Relaxed structures: Ti3Ru2

Films of Ti3Ru2 with (110) faces were cut to different thicknesses. Each has the bulk's composition, and bare surfaces. The in-plane lattice was held at the bulk's, and all atoms relaxed.

Ti3Ru2 (P4/mmm), relaxed in PBEsol:
{"group": "P4/mmm", "cell": {"a": 3.043, "c": 15.753}, "sites": [["Ru", "2h", 0.5, 0.5, 0.0968], ["Ru", "2h", 0.5, 0.5, 0.2911], ["Ti", "1a", 0, 0, 0], ["Ti", "1d", 0.5, 0.5, 0.5], ["Ti", "2g", 0, 0, 0.1937], ["Ti", "2g", 0, 0, 0.3857]]}

The (110) surface of Ti3Ru2 (P4/mmm), 4.3 Å film, relaxed in r2SCAN:
20
Lattice="15.905 0 0 0 4.3338 0 0 0 15.1515" pbc="T T F"
Ti 0 2.167 6.512
Ti 2.979 2.167 6.516
Ti 12.926 2.167 6.516
Ru 1.524 0 6.625
Ru 4.577 0 6.606
Ru 11.328 0 6.606
Ru 14.381 0 6.625
Ti 5.965 2.167 6.579
Ti 9.94 2.167 6.579
Ti 7.953 0 6.729
Ti 7.953 2.167 8.423
Ru 1.524 2.167 8.526
Ru 4.577 2.167 8.545
Ru 11.328 2.167 8.545
Ru 14.381 2.167 8.526
Ti 0 0 8.639
Ti 2.979 0 8.635
Ti 5.965 0 8.572
Ti 9.94 0 8.572
Ti 12.926 0 8.635

The (110) surface of Ti3Ru2 (P4/mmm), 4.3 Å film, relaxed in PBEsol:
20
Lattice="15.7527 0 0 0 4.303 0 0 0 15.1515" pbc="T T F"
Ti 0 2.151 6.514
Ti 2.967 2.151 6.52
Ti 12.786 2.151 6.52
Ru 1.515 0 6.633
Ru 4.554 0 6.619
Ru 11.199 0 6.619
Ru 14.238 0 6.633
Ti 5.941 2.151 6.569
Ti 9.811 2.151 6.569
Ti 7.876 0 6.735
Ti 7.876 2.151 8.417
Ru 1.515 2.151 8.519
Ru 4.554 2.151 8.532
Ru 11.199 2.151 8.532
Ru 14.238 2.151 8.519
Ti 0 0 8.637
Ti 2.967 0 8.632
Ti 5.941 0 8.583
Ti 9.811 0 8.583
Ti 12.786 0 8.632

The (110) surface of Ti3Ru2 (P4/mmm), 6.5 Å film, relaxed in r2SCAN:
30
Lattice="15.905 0 0 0 4.3338 0 0 0 17.303" pbc="T T F"
Ti 0 2.167 6.475
Ti 3.033 2.167 6.477
Ti 6.016 2.167 6.527
Ti 9.889 2.167 6.527
Ti 12.872 2.167 6.477
Ru 1.542 0 6.608
Ru 4.639 0 6.603
Ru 11.266 0 6.603
Ru 14.363 0 6.608
Ti 7.953 0 6.659
Ti 0 0 8.651
Ti 3.037 0 8.651
Ti 6.115 0 8.651
Ti 9.79 0 8.651
Ti 12.868 0 8.651
Ru 1.526 2.167 8.651
Ru 4.603 2.167 8.651
Ti 7.953 2.167 8.651
Ru 11.302 2.167 8.651
Ru 14.379 2.167 8.651
Ti 7.953 0 10.644
Ru 1.542 0 10.695
Ru 4.639 0 10.7
Ru 11.266 0 10.7
Ru 14.363 0 10.695
Ti 0 2.167 10.828
Ti 3.033 2.167 10.826
Ti 6.016 2.167 10.776
Ti 9.889 2.167 10.776
Ti 12.872 2.167 10.826

The (110) surface of Ti3Ru2 (P4/mmm), 6.5 Å film, relaxed in PBEsol:
30
Lattice="15.7527 0 0 0 4.303 0 0 0 17.303" pbc="T T F"
Ti 0 2.151 6.485
Ti 3.013 2.151 6.488
Ti 5.976 2.151 6.533
Ti 9.777 2.151 6.533
Ti 12.74 2.151 6.488
Ru 1.531 0 6.617
Ru 4.608 0 6.616
Ru 11.145 0 6.616
Ru 14.222 0 6.617
Ti 7.876 0 6.665
Ti 0 0 8.651
Ti 3.016 0 8.651
Ti 6.081 0 8.651
Ti 9.672 0 8.651
Ti 12.737 0 8.651
Ru 1.517 2.151 8.651
Ru 4.575 2.151 8.651
Ti 7.876 2.151 8.651
Ru 11.178 2.151 8.651
Ru 14.236 2.151 8.651
Ti 7.876 0 10.638
Ru 1.531 0 10.686
Ru 4.608 0 10.687
Ru 11.145 0 10.687
Ru 14.222 0 10.686
Ti 0 2.151 10.818
Ti 3.013 2.151 10.815
Ti 5.976 2.151 10.77
Ti 9.777 2.151 10.77
Ti 12.74 2.151 10.815

The (110) surface of Ti3Ru2 (P4/mmm), 8.6 Å film, relaxed in r2SCAN:
40
Lattice="15.905 0 0 0 4.3338 0 0 0 19.4545" pbc="T T F"
Ti 0 2.167 6.472
Ti 3.02 2.167 6.482
Ti 5.964 2.167 6.497
Ti 9.941 2.167 6.497
Ti 12.885 2.167 6.482
Ru 1.535 0 6.626
Ru 4.609 0 6.611
Ti 7.953 0 6.555
Ru 11.296 0 6.611
Ru 14.37 0 6.626
Ti 7.953 2.167 8.389
Ti 0 0 8.62
Ti 3.079 0 8.626
Ti 6.197 0 8.605
Ti 9.708 0 8.605
Ti 12.826 0 8.626
Ru 4.65 2.167 8.645
Ru 11.255 2.167 8.645
Ru 1.544 2.167 8.654
Ru 14.361 2.167 8.654
Ru 1.544 0 10.801
Ru 4.65 0 10.81
Ru 11.255 0 10.81
Ru 14.361 0 10.801
Ti 0 2.167 10.834
Ti 3.079 2.167 10.829
Ti 6.197 2.167 10.849
Ti 9.708 2.167 10.849
Ti 12.826 2.167 10.829
Ti 7.953 0 11.066
Ru 1.535 2.167 12.828
Ru 4.609 2.167 12.844
Ru 11.296 2.167 12.844
Ru 14.37 2.167 12.828
Ti 7.953 2.167 12.899
Ti 0 0 12.983
Ti 3.02 0 12.972
Ti 5.964 0 12.958
Ti 9.941 0 12.958
Ti 12.885 0 12.972

The (110) surface of Ti3Ru2 (P4/mmm), 8.6 Å film, relaxed in PBEsol:
40
Lattice="15.7527 0 0 0 4.303 0 0 0 19.4545" pbc="T T F"
Ti 0 2.151 6.485
Ti 2.999 2.151 6.502
Ti 5.927 2.151 6.513
Ti 9.826 2.151 6.513
Ti 12.753 2.151 6.502
Ru 1.523 0 6.64
Ru 4.579 0 6.633
Ti 7.876 0 6.585
Ru 11.174 0 6.633
Ru 14.23 0 6.64
Ti 7.876 2.151 8.412
Ti 0 0 8.628
Ti 3.056 0 8.634
Ti 6.153 0 8.625
Ti 9.599 0 8.625
Ti 12.696 0 8.634
Ru 1.532 2.151 8.659
Ru 4.617 2.151 8.653
Ru 11.136 2.151 8.653
Ru 14.22 2.151 8.659
Ru 1.532 0 10.796
Ru 4.617 0 10.802
Ru 11.136 0 10.802
Ru 14.22 0 10.796
Ti 0 2.151 10.826
Ti 3.056 2.151 10.82
Ti 6.153 2.151 10.83
Ti 9.599 2.151 10.83
Ti 12.696 2.151 10.82
Ti 7.876 0 11.043
Ru 1.523 2.151 12.814
Ru 4.579 2.151 12.821
Ru 11.174 2.151 12.821
Ru 14.23 2.151 12.814
Ti 5.927 0 12.942
Ti 9.826 0 12.942
Ti 7.876 2.151 12.869
Ti 0 0 12.969
Ti 2.999 0 12.953
Ti 12.753 0 12.953
